Relaxed structures: Ta4NbW5

Films of Ta4NbW5 were cut with (110) or (101) faces. Each has the bulk's composition, and bare surfaces. Indices refer to the conventional cell of the ordered crystal (P4/mmm). On the cubic axes of the simpler crystal in which Nb and Ta aren't told apart, (110) is of the type {110} and (101) is of the type {510}. The in-plane lattice was held at the bulk's, and all atoms relaxed.

The (110) surface of Ta4NbW5 (P4/mmm), 9.1 Å film, relaxed in r2SCAN:
40
Lattice="16.1295 0 0 0 4.5616 0 0 0 19.8056" pbc="T T F"
W 4.837 0 6.541
W 8.065 0 6.537
W 11.293 0 6.541
Nb 0 2.281 6.475
Ta 3.235 2.281 6.527
Ta 6.454 2.281 6.532
Ta 9.676 2.281 6.532
Ta 12.895 2.281 6.527
W 1.614 0 6.565
W 14.516 0 6.565
W 1.608 2.281 8.743
W 14.522 2.281 8.743
Nb 0 0 8.758
Ta 3.229 0 8.761
Ta 6.453 0 8.756
Ta 9.677 0 8.756
Ta 12.901 0 8.761
W 4.837 2.281 8.752
W 8.065 2.281 8.752
W 11.292 2.281 8.752
Nb 0 2.281 11.048
Ta 3.229 2.281 11.045
Ta 6.453 2.281 11.05
Ta 9.677 2.281 11.05
Ta 12.901 2.281 11.045
W 1.608 0 11.062
W 4.837 0 11.054
W 8.065 0 11.053
W 11.292 0 11.054
W 14.522 0 11.062
W 1.614 2.281 13.24
W 14.516 2.281 13.24
Nb 0 0 13.331
Ta 3.235 0 13.279
Ta 6.454 0 13.274
Ta 9.676 0 13.274
Ta 12.895 0 13.279
W 4.837 2.281 13.265
W 8.065 2.281 13.268
W 11.293 2.281 13.265

The (110) surface of Ta4NbW5 (P4/mmm), 9.1 Å film, relaxed in PBEsol:
40
Lattice="16.0343 0 0 0 4.5354 0 0 0 19.8056" pbc="T T F"
Nb 0 2.268 6.502
Ta 3.212 2.268 6.542
Ta 6.415 2.268 6.544
Ta 9.619 2.268 6.544
Ta 12.822 2.268 6.542
W 1.601 0 6.585
W 4.808 0 6.565
W 8.017 0 6.563
W 11.227 0 6.565
W 14.433 0 6.585
Nb 0 0 8.763
Ta 3.208 0 8.766
Ta 6.414 0 8.762
Ta 9.62 0 8.762
Ta 12.826 0 8.766
W 1.597 2.268 8.752
W 4.808 2.268 8.757
W 8.017 2.268 8.758
W 11.226 2.268 8.757
W 14.438 2.268 8.752
W 4.808 0 11.048
W 8.017 0 11.048
W 11.226 0 11.048
Nb 0 2.268 11.042
Ta 3.208 2.268 11.039
Ta 6.414 2.268 11.043
Ta 9.62 2.268 11.043
Ta 12.826 2.268 11.039
W 1.597 0 11.054
W 14.438 0 11.054
W 1.601 2.268 13.221
W 4.808 2.268 13.241
W 8.017 2.268 13.243
W 11.227 2.268 13.241
W 14.433 2.268 13.221
Nb 0 0 13.304
Ta 3.212 0 13.264
Ta 6.415 0 13.262
Ta 9.619 0 13.262
Ta 12.822 0 13.264

The (101) surface of Ta4NbW5 (P4/mmm), 9.4 Å film, relaxed in r2SCAN:
30
Lattice="16.4489 0 0 0 3.2255 0 0 0 21.8098" pbc="T T F"
Ta 9.338 0 6.617
W 1.647 1.613 6.712
W 4.176 1.613 7.156
Ta 12.642 0 7.251
Nb 15.97 0 7.686
W 7.562 1.613 7.708
W 10.715 1.613 8.302
Ta 2.543 0 8.595
Ta 5.681 0 8.945
W 13.973 1.613 8.899
Ta 8.83 0 9.627
W 0.611 1.613 9.667
Ta 12.032 0 10.184
W 3.84 1.613 10.346
Nb 15.183 0 10.905
W 6.958 1.613 10.905
W 10.076 1.613 11.464
Ta 1.884 0 11.626
W 13.305 1.613 12.143
Ta 5.086 0 12.183
Ta 8.235 0 12.865
W 16.392 1.613 12.911
Ta 11.373 0 13.214
W 3.201 1.613 13.508
Nb 14.395 0 14.124
W 6.355 1.613 14.102
Ta 1.274 0 14.558
W 9.74 1.613 14.654
W 12.269 1.613 15.098
Ta 4.578 0 15.193

The (101) surface of Ta4NbW5 (P4/mmm), 9.4 Å film, relaxed in PBEsol:
30
Lattice="16.3519 0 0 0 3.207 0 0 0 21.8098" pbc="T T F"
Ta 9.284 0 6.629
W 1.613 1.603 6.751
W 4.173 1.603 7.203
Ta 12.578 0 7.257
Nb 15.87 0 7.701
W 7.509 1.603 7.724
W 10.653 1.603 8.311
Ta 2.522 0 8.618
W 13.897 1.603 8.909
Ta 5.649 0 8.967
Ta 8.78 0 9.621
W 0.603 1.603 9.681
Ta 11.965 0 10.175
W 3.814 1.603 10.355
Nb 15.093 0 10.905
W 6.917 1.603 10.905
W 10.02 1.603 11.454
Ta 1.869 0 11.635
W 13.231 1.603 12.128
Ta 5.054 0 12.189
Ta 8.185 0 12.843
W 16.289 1.603 12.901
Ta 11.312 0 13.192
W 3.181 1.603 13.499
Nb 14.316 0 14.109
W 6.325 1.603 14.086
Ta 1.256 0 14.553
W 9.661 1.603 14.606
W 12.221 1.603 15.058
Ta 4.55 0 15.181
